Relaxed structures: SiO2

In SiO2, one Si atom in 8 was replaced by Zn, As or Se. All runs used one cell of 24 atoms, in which the atoms and the lattice relaxed.

SiO2 (P42/mnm), relaxed in r2SCAN+D3(BJ)-ATM (our DFT code):
{"group": "P4_2/mnm", "cell": {"a": 4.176, "c": 2.666}, "sites": [["O", "4g", 0.1941, 0.1941, 0.5], ["Si", "2a", 0, 0, 0]]}

Zn substituting for Si in SiO2 (P42/mnm), 1 in 8, relaxed in r2SCAN (our DFT code):
{"group": "Immm", "cell": {"a": 5.949, "b": 6.024, "c": 10.845}, "sites": [["O", "4g", 0, 0.3184, 0], ["O", "4h", 0, 0.3088, 0.5], ["O", "8l", 0, 0.3055, 0.2474], ["O", "8m", 0.1916, 0, 0.3761], ["O", "8m", 0.2064, 0, 0.1392], ["Si", "2c", 0, 0, 0.5], ["Si", "4i", 0, 0, 0.2511], ["Si", "4j", 0, 0.5, 0.1234], ["Si", "4j", 0, 0.5, 0.3729], ["Zn", "2a", 0, 0, 0]]}

Zn substituting for Si in SiO2 (P42/mnm), 1 in 8, relaxed in PBEsol (our DFT code):
{"group": "Immm", "cell": {"a": 5.963, "b": 6.035, "c": 10.881}, "sites": [["O", "4g", 0, 0.3181, 0], ["O", "4h", 0, 0.3088, 0.5], ["O", "8l", 0, 0.3053, 0.2473], ["O", "8m", 0.1917, 0, 0.3761], ["O", "8m", 0.2065, 0, 0.1393], ["Si", "2c", 0, 0, 0.5], ["Si", "4i", 0, 0, 0.251], ["Si", "4j", 0, 0.5, 0.1233], ["Si", "4j", 0, 0.5, 0.3728], ["Zn", "2a", 0, 0, 0]]}

Zn substituting for Si in SiO2 (P42/mnm), 1 in 8, relaxed in LDA (VASP):
{"group": "Immm", "cell": {"a": 5.92, "b": 5.983, "c": 10.849}, "sites": [["O", "4g", 0, 0.3175, 0], ["O", "4h", 0, 0.3079, 0.5], ["O", "8l", 0, 0.3047, 0.2474], ["O", "8m", 0.1923, 0, 0.376], ["O", "8m", 0.2068, 0, 0.139], ["Si", "2c", 0, 0, 0.5], ["Si", "4i", 0, 0, 0.2509], ["Si", "4j", 0, 0.5, 0.1235], ["Si", "4j", 0, 0.5, 0.373], ["Zn", "2a", 0, 0, 0]]}

Zn substituting for Si in SiO2 (P42/mnm), 1 in 8, relaxed in r2SCAN+D3(BJ)-ATM (our DFT code):
{"group": "Immm", "cell": {"a": 5.937, "b": 6.009, "c": 10.833}, "sites": [["O", "4g", 0, 0.3183, 0], ["O", "4h", 0, 0.3086, 0.5], ["O", "8l", 0, 0.3053, 0.2474], ["O", "8m", 0.1918, 0, 0.3761], ["O", "8m", 0.2065, 0, 0.1391], ["Si", "2c", 0, 0, 0.5], ["Si", "4i", 0, 0, 0.2511], ["Si", "4j", 0, 0.5, 0.1235], ["Si", "4j", 0, 0.5, 0.3729], ["Zn", "2a", 0, 0, 0]]}

As substituting for Si in SiO2 (P42/mnm), 1 in 8, spin-polarized, relaxed in r2SCAN (our DFT code):
{"group": "Immm", "cell": {"a": 5.97, "b": 6.025, "c": 10.877}, "sites": [["As", "2a", 0, 0, 0], ["O", "4g", 0, 0.3186, 0], ["O", "4h", 0, 0.3097, 0.5], ["O", "8l", 0, 0.3062, 0.2484], ["O", "8m", 0.192, 0, 0.3768], ["O", "8m", 0.2024, 0, 0.1377], ["Si", "2c", 0, 0, 0.5], ["Si", "4i", 0, 0, 0.2543], ["Si", "4j", 0, 0.5, 0.1268], ["Si", "4j", 0, 0.5, 0.3726]]}

As substituting for Si in SiO2 (P42/mnm), 1 in 8, spin-polarized, relaxed in PBEsol (our DFT code):
{"group": "Immm", "cell": {"a": 5.984, "b": 6.037, "c": 10.915}, "sites": [["As", "2a", 0, 0, 0], ["O", "4g", 0, 0.3187, 0], ["O", "4h", 0, 0.3097, 0.5], ["O", "8l", 0, 0.3062, 0.2485], ["O", "8m", 0.1921, 0, 0.3767], ["O", "8m", 0.2024, 0, 0.1377], ["Si", "2c", 0, 0, 0.5], ["Si", "4i", 0, 0, 0.2543], ["Si", "4j", 0, 0.5, 0.1269], ["Si", "4j", 0, 0.5, 0.3727]]}

As substituting for Si in SiO2 (P42/mnm), 1 in 8, spin-polarized, relaxed in LDA (VASP):
{"group": "Immm", "cell": {"a": 5.937, "b": 5.989, "c": 10.895}, "sites": [["As", "2a", 0, 0, 0], ["O", "4g", 0, 0.3185, 0], ["O", "4h", 0, 0.309, 0.5], ["O", "8l", 0, 0.3054, 0.2485], ["O", "8m", 0.1929, 0, 0.3767], ["O", "8m", 0.203, 0, 0.1378], ["Si", "2c", 0, 0, 0.5], ["Si", "4i", 0, 0, 0.2543], ["Si", "4j", 0, 0.5, 0.1269], ["Si", "4j", 0, 0.5, 0.3727]]}

As substituting for Si in SiO2 (P42/mnm), 1 in 8, spin-polarized, relaxed in r2SCAN+D3(BJ)-ATM (our DFT code):
{"group": "Immm", "cell": {"a": 5.957, "b": 6.011, "c": 10.866}, "sites": [["As", "2a", 0, 0, 0], ["O", "4g", 0, 0.3184, 0], ["O", "4h", 0, 0.3095, 0.5], ["O", "8l", 0, 0.306, 0.2484], ["O", "8m", 0.1923, 0, 0.3767], ["O", "8m", 0.2026, 0, 0.1377], ["Si", "2c", 0, 0, 0.5], ["Si", "4i", 0, 0, 0.2543], ["Si", "4j", 0, 0.5, 0.1268], ["Si", "4j", 0, 0.5, 0.3726]]}

Se substituting for Si in SiO2 (P42/mnm), 1 in 8, relaxed in r2SCAN (our DFT code):
{"group": "Immm", "cell": {"a": 5.983, "b": 6.066, "c": 10.919}, "sites": [["O", "4g", 0, 0.3217, 0], ["O", "4h", 0, 0.3111, 0.5], ["O", "8l", 0, 0.3066, 0.248], ["O", "8m", 0.1914, 0, 0.3774], ["O", "8m", 0.2039, 0, 0.1413], ["Se", "2a", 0, 0, 0], ["Si", "2c", 0, 0, 0.5], ["Si", "4i", 0, 0, 0.2555], ["Si", "4j", 0, 0.5, 0.1268], ["Si", "4j", 0, 0.5, 0.3719]]}

Se substituting for Si in SiO2 (P42/mnm), 1 in 8, relaxed in PBEsol (our DFT code):
{"group": "Immm", "cell": {"a": 5.996, "b": 6.077, "c": 10.951}, "sites": [["O", "4g", 0, 0.3215, 0], ["O", "4h", 0, 0.3109, 0.5], ["O", "8l", 0, 0.3065, 0.2482], ["O", "8m", 0.1916, 0, 0.3773], ["O", "8m", 0.2036, 0, 0.141], ["Se", "2a", 0, 0, 0], ["Si", "2c", 0, 0, 0.5], ["Si", "4i", 0, 0, 0.2554], ["Si", "4j", 0, 0.5, 0.1269], ["Si", "4j", 0, 0.5, 0.372]]}

Se substituting for Si in SiO2 (P42/mnm), 1 in 8, relaxed in LDA (VASP):
{"group": "Immm", "cell": {"a": 5.947, "b": 6.027, "c": 10.931}, "sites": [["O", "4g", 0, 0.3212, 0], ["O", "4h", 0, 0.3102, 0.5], ["O", "8l", 0, 0.3056, 0.2482], ["O", "8m", 0.1924, 0, 0.3773], ["O", "8m", 0.2042, 0, 0.141], ["Se", "2a", 0, 0, 0], ["Si", "2c", 0, 0, 0.5], ["Si", "4i", 0, 0, 0.2554], ["Si", "4j", 0, 0.5, 0.1269], ["Si", "4j", 0, 0.5, 0.372]]}

Se substituting for Si in SiO2 (P42/mnm), 1 in 8, relaxed in r2SCAN+D3(BJ)-ATM (our DFT code):
{"group": "Immm", "cell": {"a": 5.97, "b": 6.052, "c": 10.908}, "sites": [["O", "4g", 0, 0.3215, 0], ["O", "4h", 0, 0.3108, 0.5], ["O", "8l", 0, 0.3064, 0.2481], ["O", "8m", 0.1917, 0, 0.3774], ["O", "8m", 0.204, 0, 0.1413], ["Se", "2a", 0, 0, 0], ["Si", "2c", 0, 0, 0.5], ["Si", "4i", 0, 0, 0.2555], ["Si", "4j", 0, 0.5, 0.1268], ["Si", "4j", 0, 0.5, 0.3719]]}
